Relaxed structures: GaAl7P8

In GaAl7P8, every Ga atom was replaced by B or In. Each began in the structure of GaAl7P8, and the atoms and the lattice relaxed within its symmetry.

BAl7P8 (R3m), relaxed in PBEsol (VASP):
{"group": "R3m", "cell": {"a": 3.79, "c": 74.836}, "sites": [["Al", "3a", 0, 0, 0.002], ["Al", "3a", 0, 0, 0.1219], ["Al", "3a", 0, 0, 0.25], ["Al", "3a", 0, 0, 0.378], ["Al", "3a", 0, 0, 0.4979], ["Al", "3a", 0, 0, 0.626], ["Al", "3a", 0, 0, 0.8739], ["B", "3a", 0, 0, 0.7489], ["P", "3a", 0, 0, 0.0902], ["P", "3a", 0, 0, 0.2184], ["P", "3a", 0, 0, 0.3465], ["P", "3a", 0, 0, 0.4663], ["P", "3a", 0, 0, 0.5944], ["P", "3a", 0, 0, 0.7227], ["P", "3a", 0, 0, 0.8424], ["P", "3a", 0, 0, 0.9705]]}
